Tetragonal BaAu2ZnGa from first principles

BaAu2ZnGa was derived from SrAu2ZnGa (I-4m2) by replacing Sr by Ba.

Method
We optimised the atoms and lattice with plane-wave r2SCAN in our DFT code, keeping the symmetry. For comparison we relaxed it with PBEsol (our DFT code).

Computing times, on virtual CPUs of a shared AMD EPYC server
Method | k-points | One run
r2SCAN (our DFT code) | 9×9×9 | 77 s on 1 CPU
PBEsol (our DFT code) | 9×9×9 | 50 s on 1 CPU
r2SCAN+D3(BJ) (VASP) | 9×9×9 | not given
TM (VASP) | 9×9×9 | not given
HSE06 (our DFT code) | 7×7×7 | 92 s on 4 CPUs
HSE12s (our DFT code) | 7×7×7 | 76 s on 4 CPUs
One run is the wall time to compute the 5-atom cell from scratch, at fixed geometry with those k-points, plus any analysis of its bands, orbitals and charges, which differs between methods.

The plasma energy is the unscreened one, from the bands' slopes on the Fermi surface, which was sampled on a fine grid of its own, and not on the k-mesh. It is not the plasmon's energy, which is shifted by transitions between bands. Among metals that have been measured, Drude fits to optical data mostly come within 10% of such values for simple and noble metals. They are up to about 40% lower for transition metals and their compounds, and lower still for strongly correlated ones. The mean over directions is a root mean square, and can be far from the value in any one direction: here the values in the basal plane and along c differ by a factor of up to 1.6. Spin-orbit coupling can matter with Au: in tests on metals with 5d elements, it lowered the plasma energy by 5% typically and 17% at most. The product ρλ of resistivity and mean free path follows from the Fermi surface alone, which was sampled on a fine grid of its own, and not on the k-mesh. It assumes one mean free path λ for all electrons, and gives neither ρ nor λ by itself. The smaller it is, the less resistivity a thin film's or wire's surfaces add. As a guide to real films it is rough: among metals that have been measured, fits to resistivity against thickness match it for some, and are larger for most, at times tenfold. The mean over directions is a harmonic one, and can be far from the value in any one direction: here the values in the basal plane and along c differ by a factor of up to 2.8. Spin-orbit coupling can matter with Au: in tests on W and Pt, it raised ρλ by 10 to 25%.

Structure
{"space_group": "I-4m2 (No. 119)", "abc_angstrom": [4.539, 4.539, 11.158], "angles": [90, 90, 90], "sites": [["Zn", "2c", 0, 0.5, 0.25], ["Ga", "2d", 0.5, 0, 0.25], ["Ba", "2a", 0, 0, 0], ["Au", "4e", 0, 0, 0.3684]]}

Properties
Property | r2SCAN | PBEsol
Formation energy (eV/atom) | −0.584 | −0.533
Volume per atom (Å³) | 22.99 | 22.26
Drude plasma energy (mean over directions), in eV | 4.69 | 4.68
Resistivity times mean free path, ρλ (mean over directions), in 10⁻¹⁶ Ω m² | 16.1 | 15.5

It has no band gap in r2SCAN. It has none in HSE06 or HSE12s either.

Stability
At 0 K, PBEsol finds no imaginary vibration in a supercell of 135 atoms.